Relaxed structures: BeO

Hydrostatic pressure was applied to BeO. The atoms and the lattice relaxed at each pressure.

BeO (P63mc), at 3 GPa, relaxed in PBEsol (VASP):
{"group": "P6_3mc", "cell": {"a": 2.684, "c": 4.358}, "sites": [["Be", "2b", "1/3", "2/3", 0.9999], ["O", "2b", "1/3", "2/3", 0.3776]]}

BeO (P63mc), at 3 GPa, relaxed in LDA (ABINIT):
{"group": "P6_3mc", "cell": {"a": 2.65, "c": 4.306}, "sites": [["Be", "2b", "1/3", "2/3", 0], ["O", "2b", "1/3", "2/3", 0.3775]]}

BeO (P63mc), at 6 GPa, relaxed in PBEsol (VASP):
{"group": "P6_3mc", "cell": {"a": 2.672, "c": 4.34}, "sites": [["Be", "2b", "1/3", "2/3", 0.9999], ["O", "2b", "1/3", "2/3", 0.3776]]}

BeO (P63mc), at 6 GPa, relaxed in LDA (ABINIT):
{"group": "P6_3mc", "cell": {"a": 2.64, "c": 4.289}, "sites": [["Be", "2b", "1/3", "2/3", 0], ["O", "2b", "1/3", "2/3", 0.3775]]}

BeO (P63mc), at 12 GPa, relaxed in PBEsol (VASP):
{"group": "P6_3mc", "cell": {"a": 2.651, "c": 4.305}, "sites": [["Be", "2b", "1/3", "2/3", 0], ["O", "2b", "1/3", "2/3", 0.3775]]}

BeO (P63mc), at 12 GPa, relaxed in LDA (ABINIT):
{"group": "P6_3mc", "cell": {"a": 2.62, "c": 4.257}, "sites": [["Be", "2b", "1/3", "2/3", 0], ["O", "2b", "1/3", "2/3", 0.3775]]}
